Trigonal P2TeSe from first principles

This crystal was built from Bi2TeSe (R-3m; itself made from BiTe by substitution) by replacing Bi by P.

How was it computed?
VASP relaxed the cell in PBEsol, with PBE PAW potentials (P, Se, Te), a 450 eV cutoff, Gaussian smearing of 0.1 eV. A copy was also relaxed with the machine-learned potential SevenNet-0.

Computing times, on virtual CPUs of a shared server
Method | k-points | One run
PBEsol (VASP) | 11×11×11 | 55 s on 1 CPU
r2SCAN (VASP) | 11×11×11 | 2.9 min on 1 CPU
SevenNet-0 | n/a | under 1 s on 1 CPU
One run is the wall time to compute the 4-atom cell from scratch, at fixed geometry with those k-points, plus any analysis of its bands, orbitals and charges, which differs between methods.

A machine-learned potential finds that this structure, once disturbed, distorts and gains at least 33 meV per atom. The density of states is a broadened average over interpolated bands, and can be 20% or more from the value at the Fermi level itself. In a related crystal, the mean Fermi velocity still moved on a denser k-mesh. The formation energy's elemental references include orthorhombic P. The Fermi velocity is from interpolated bands, which at times puts it 10 to 20% too low.

Where are the atoms?
{"space_group": "R-3m (No. 166, hexagonal axes)", "abc_angstrom": [3.875, 3.875, 18.701], "angles": [90, 90, 120], "sites": [["Se", "3b", 0, 0, 0.5], ["Te", "3a", 0, 0, 0], ["P", "6c", 0, 0, 0.2453]]}

What does the calculation predict?
Formation energy (eV/atom): PBEsol gives 0.213, SevenNet-0 gives 0.338
Volume per atom (Å³): PBEsol gives 20.27, SevenNet-0 gives 21.37
Density of states at E_F (states/eV per atom): PBEsol gives 0.47
Highest phonon at Γ (cm⁻¹): SevenNet-0 gives 230
Mean Fermi velocity (10⁵ m/s): PBEsol gives 13.0

It has no band gap in PBEsol.

What is known of its stability?
At 0 K, local-orbital optB88-vdW in the program CP2K finds no imaginary vibration at the zone centre, though SevenNet-0 finds it unstable, with imaginary vibration at the zone centre (down to 195i cm⁻¹). In PBEsol it is unstable against its elements.